Crystal record: TiAlCu2 (P4mm)

TiAlCu2 was built from TiCoCu2 (P4mm; itself made from TiCu by substitution) by replacing Co by Al.

We optimised the atoms and lattice with plane-wave PBEsol in VASP, keeping the symmetry. For comparison we relaxed it with the machine-learned potential MACE-MPA-0.

Computing times, on virtual CPUs of a shared server
Method | k-points | One run
PBEsol (VASP) | 13×13×7 | 78 s on 1 CPU
r2SCAN (VASP) | 13×13×7 | 8.6 min on 1 CPU
MACE-MPA-0 | n/a | under 1 s on 1 CPU
One run is the wall time to compute the 4-atom cell from scratch, at fixed geometry with those k-points, plus any analysis of its bands, orbitals and charges, which differs between methods.

The cell's proportions changed by 28% as it relaxed. The plasma energy is the unscreened one, from the bands' slopes on the Fermi surface, which was sampled on a fine grid of its own, and not on the k-mesh. It is not the plasmon's energy, which is shifted by transitions between bands. Among metals that have been measured, Drude fits to optical data mostly come within 10% of such values for simple and noble metals. They are up to about 40% lower for transition metals and their compounds, and lower still for strongly correlated ones. The mean over directions is a root mean square. The product ρλ of resistivity and mean free path follows from the Fermi surface alone, which was sampled on a fine grid of its own, and not on the k-mesh. It assumes one mean free path λ for all electrons, and gives neither ρ nor λ by itself. The smaller it is, the less resistivity a thin film's or wire's surfaces add. As a guide to real films it is rough: among metals that have been measured, fits to resistivity against thickness match it for some, and are larger for most, at times tenfold. The mean over directions is a harmonic one.

Formation energy (eV/atom): PBEsol gives −0.203, MACE-MPA-0 gives −0.211
Volume per atom (Å³): PBEsol gives 13.43, MACE-MPA-0 gives 13.95
Drude plasma energy (mean over directions), in eV: PBEsol gives 4.66
Resistivity times mean free path, ρλ (mean over directions), in 10⁻¹⁶ Ω m²: PBEsol gives 10.1

It has no band gap in PBEsol, and the states at the Fermi level are mainly Ti d.

At 0 K, PBEsol finds no imaginary vibration at the zone centre.

The crystal is tetragonal (P4mm). Its primitive cell in extended XYZ format, in Å:
4
Lattice="2.8927 0 0 0 2.8927 0 0 0 6.4192" pbc="T T T"
Ti 1.446 1.446 4.106
Al 0 0 2.232
Cu 0 0 5.762
Cu 1.446 1.446 0.739